Relaxed structures: Sn2InSbTe5

Sheets with different numbers of (010) layers were taken from layered Sn2InSbTe5, stacked as in the bulk. Indices refer to the conventional cell of the ordered crystal (Cmc21). Each sheet stands free in vacuum, and its atoms and in-plane lattice relaxed.

A sheet of Sn2InSbTe5 (Cmc21), 1 layer, relaxed in rVV10:
18
Lattice="11.9666 0 0 0 4.4096 0 0 0 27.4027" pbc="T T F"
Te 9.63 2.205 7.598
Te 6.095 0 8.506
Sn 11.269 0 8.933
Sb 7.811 2.205 9.871
In 4.691 0 10.964
Te 9.581 0 11.376
Te 1.9 0 11.508
Te 5.701 2.205 12.578
Sn 2.681 2.205 13.557
Sn 8.664 2.205 13.846
Te 11.685 2.205 14.824
Te 7.883 0 15.894
Te 3.598 0 16.027
In 10.674 0 16.439
Sb 1.827 2.205 17.532
Sn 5.286 0 18.47
Te 0.112 0 18.897
Te 3.647 2.205 19.805

A sheet of Sn2InSbTe5 (Cmc21), 2 layers, relaxed in rVV10:
36
Lattice="14.2117 0 0 0 4.4145 0 0 0 37.2796" pbc="T T F"
Te 8.989 2.207 6.809
Sn 11.077 0 6.857
Te 6.684 0 9.371
Sb 8.815 2.207 9.712
Te 11.151 0 9.783
Sn 12.771 2.207 11.996
In 6.643 0 12.216
Te 8.201 2.207 13.246
Te 11.372 0 13.56
Te 4.382 0 13.893
Te 1.159 2.207 14.08
In 13.823 0 15.045
Sn 5.872 2.207 15.436
Te 8.521 0 16.628
Sn 10.753 2.207 16.722
Te 3.432 0 17.56
Te 13.145 0 17.798
Sb 1.306 2.207 17.759
Sb 8.412 0 19.521
Te 6.039 2.207 19.481
Te 10.538 2.207 19.719
Sn 3.647 0 20.557
Te 1.415 2.207 20.651
Sn 12.978 0 21.844
In 6.717 2.207 22.235
Te 8.265 0 23.199
Te 11.488 2.207 23.386
Te 4.266 2.207 23.719
Te 1.095 0 24.034
In 13.749 2.207 25.063
Sn 5.665 0 25.284
Te 4.046 2.207 27.497
Sb 1.709 0 27.567
Te 13.79 2.207 27.909
Sn 3.971 2.207 30.423
Te 1.884 0 30.471
